Relaxed structures: TaWMoP3

One point defect at a time was put into TaWMoP3: P vacancy (next to 3 Mo and 3 Ta); Ta-on-Mo antisite; W vacancy. The perfect cell has 24 atoms. Its lattice was held, and the atoms relaxed.

A neutral P vacancy (next to 3 Mo and 3 Ta) in TaWMoP3 (P3m1), 24-atom cell, relaxed in PBEsol:
{"group": "P3m1", "cell": {"a": 6.461, "c": 9.687}, "sites": [["Mo", "1b", "1/3", "2/3", 0.6704], ["Mo", "3d", 0.3329, 0.1664, 0.6706], ["P", "1a", 0, 0, 0.1662], ["P", "1a", 0, 0, 0.8239], ["P", "3d", 0.5006, 0.0012, 0.5077], ["P", "3d", 0.5014, 0.0028, 0.1606], ["P", "3d", 0.5024, 0.0047, 0.832], ["Ta", "1b", "1/3", "2/3", 0.3334], ["Ta", "3d", 0.3331, 0.1665, 0.334], ["W", "1b", "1/3", "2/3", 0.9954], ["W", "3d", 0.326, 0.163, 0.9966]]}

A neutral Ta-on-Mo antisite in TaWMoP3 (P3m1), 24-atom cell, relaxed in PBEsol:
{"group": "P3m1", "cell": {"a": 6.461, "c": 9.687}, "sites": [["Mo", "3d", 0.0013, 0.5006, 0.6702], ["P", "1c", "2/3", "1/3", 0.1611], ["P", "1c", "2/3", "1/3", 0.5057], ["P", "1c", "2/3", "1/3", 0.8325], ["P", "3d", 0.1666, 0.3331, 0.1608], ["P", "3d", 0.168, 0.336, 0.8348], ["P", "3d", 0.168, 0.3361, 0.5043], ["Ta", "1a", 0, 0, 0.3334], ["Ta", "1a", 0, 0, 0.6698], ["Ta", "3d", 0.5003, 0.0007, 0.3329], ["W", "1a", 0, 0, 0.9974], ["W", "3d", 0.5007, 0.0014, 0.9971]]}

A neutral W vacancy in TaWMoP3 (P3m1), 24-atom cell, relaxed in PBEsol:
{"group": "P3m1", "cell": {"a": 6.461, "c": 9.687}, "sites": [["Mo", "1a", 0, 0, 0.6713], ["Mo", "3d", 0.0061, 0.5031, 0.6708], ["P", "1c", "2/3", "1/3", 0.1567], ["P", "1c", "2/3", "1/3", 0.5098], ["P", "1c", "2/3", "1/3", 0.835], ["P", "3d", 0.1597, 0.3195, 0.8377], ["P", "3d", 0.1604, 0.3207, 0.1572], ["P", "3d", 0.1676, 0.3352, 0.5072], ["Ta", "1a", 0, 0, 0.3311], ["Ta", "3d", 0.007, 0.5035, 0.3315], ["W", "3d", 0.5006, 0.0012, 0.9957]]}
